BaAg2Al3 (P6/mmm)

BaAg2Al3 was modelled from BaAg2Sn3 (P6/mmm) by replacing Sn by Al.

How was it computed?
r2SCAN: meta-GGA DFT, gave the structure
PBEsol: plane-wave DFT, relaxed for itself

Computing times, on virtual CPUs of a shared AMD EPYC server
Method | k-points | One run
r2SCAN | 7×7×9 | 46 s on 1 CPU
PBEsol | 7×7×9 | 21 s on 1 CPU
r2SCAN+D3(BJ)-ATM | 7×7×9 | 25 s on 1 CPU
HSE06 | 6×6×7 | 49 s on 4 CPUs
One run is the wall time to compute the 6-atom cell from scratch, at fixed geometry with those k-points, plus any analysis of its bands, orbitals and charges, which differs between methods.

The plasma energy is the unscreened one, from the bands' slopes on the Fermi surface, which was sampled on a fine grid of its own, and not on the k-mesh. It is not the plasmon's energy, which is shifted by transitions between bands. Among metals that have been measured, Drude fits to optical data mostly come within 10% of such values for simple and noble metals. They are up to about 40% lower for transition metals and their compounds, and lower still for strongly correlated ones. The mean over directions is a root mean square. The resistivity is only the part that phonons cause in a perfect, ordered crystal, by the Boltzmann equation with harmonic phonons and no thermal expansion. In tests, half of 74 compounds measured 1.1 to 2 times r2SCAN's value, or 1.2 to 2.1 times PBEsol's, in part from their defects. A quarter measured more, carbides often several times as much, and a few about a third less than was computed. The mean over directions is the inverse of the mean conductivity, and is near a polycrystal's value.

Where are the atoms?
The crystal is hexagonal (P6/mmm). Its primitive cell in fractional coordinates:
a, b, c = 5.784, 5.784, 4.45 Å; α, β, γ = 90°, 90°, 120°
Ag 0.3333 0.6667 0
Ag 0.6667 0.3333 0
Al 0.5 0 0.5
Al 0.5 0.5 0.5
Al 0 0.5 0.5
Ba 0 0 0

What is known of its stability?
At 0 K, r2SCAN finds no imaginary vibration in a supercell of 72 atoms.

What does the calculation predict?
Method | Formation energy (eV/atom) | Volume per atom (Å³) | Resistivity from phonons at 300 K (mean over directions), in μΩ cm | Drude plasma energy (mean over directions), in eV
r2SCAN | −0.260 | 21.48 | 16.5 | 5.11
PBEsol | −0.277 | 20.89 | 16.6 | 5.00

It has no band gap in r2SCAN. It has none in HSE06 either.